Relaxed structures: InGa2As3

One point defect at a time was put into InGa2As3: As-on-Ga antisite (site 2 of 2); In-on-Ga antisite (site 2 of 2); Ga-on-As antisite (next to 3 Ga and 1 In). The perfect cell has 24 atoms. Its lattice was held, and the atoms relaxed.

A neutral As-on-Ga antisite (site 2 of 2) in InGa2As3 (P3m1), 24-atom cell, relaxed in PBE (GPAW):
{"group": "P3m1", "cell": {"a": 8.348, "c": 10.254}, "sites": [["As", "1a", 0, 0, 0.3229], ["As", "1a", 0, 0, 0.5705], ["As", "1b", "1/3", "2/3", 0.9275], ["As", "1c", "2/3", "1/3", 0.2484], ["As", "3d", 0.0008, 0.5004, 0.5711], ["As", "3d", 0.1735, 0.347, 0.2495], ["As", "3d", 0.3324, 0.1662, 0.9288], ["Ga", "1c", "2/3", "1/3", 0.004], ["Ga", "3d", 0.1672, 0.3343, 0.0047], ["Ga", "3d", 0.5018, 0.0035, 0.3296], ["In", "1b", "1/3", "2/3", 0.6689], ["In", "3d", 0.336, 0.168, 0.6688]]}

A neutral In-on-Ga antisite (site 2 of 2) in InGa2As3 (P3m1), 24-atom cell, relaxed in PBE (GPAW):
{"group": "P3m1", "cell": {"a": 8.348, "c": 10.254}, "sites": [["As", "1a", 0, 0, 0.5842], ["As", "1b", "1/3", "2/3", 0.9223], ["As", "1c", "2/3", "1/3", 0.2511], ["As", "3d", 0.1729, 0.3458, 0.2458], ["As", "3d", 0.3349, 0.1675, 0.9304], ["As", "3d", 0.5005, 0.001, 0.5693], ["Ga", "1c", "2/3", "1/3", 0.0088], ["Ga", "3d", 0.0001, 0.5001, 0.3269], ["Ga", "3d", 0.168, 0.3361, 0.0031], ["In", "1a", 0, 0, 0.3283], ["In", "1b", "1/3", "2/3", 0.6642], ["In", "3d", 0.3371, 0.1685, 0.6715]]}

A neutral Ga-on-As antisite (next to 3 Ga and 1 In) in InGa2As3 (P3m1), 24-atom cell, relaxed in PBE (GPAW):
{"group": "P3m1", "cell": {"a": 8.348, "c": 10.254}, "sites": [["As", "1b", "1/3", "2/3", 0.2471], ["As", "1c", "2/3", "1/3", 0.5749], ["As", "3d", 0.0009, 0.5005, 0.9266], ["As", "3d", 0.1658, 0.3316, 0.5674], ["As", "3d", 0.3359, 0.1679, 0.252], ["Ga", "1a", 0, 0, 0.9253], ["Ga", "1b", "1/3", "2/3", 0.0051], ["Ga", "1c", "2/3", "1/3", 0.334], ["Ga", "3d", 0.1675, 0.335, 0.3256], ["Ga", "3d", 0.3366, 0.1683, 0.0096], ["In", "1a", 0, 0, 0.6707], ["In", "3d", 0.0031, 0.5016, 0.6665]]}
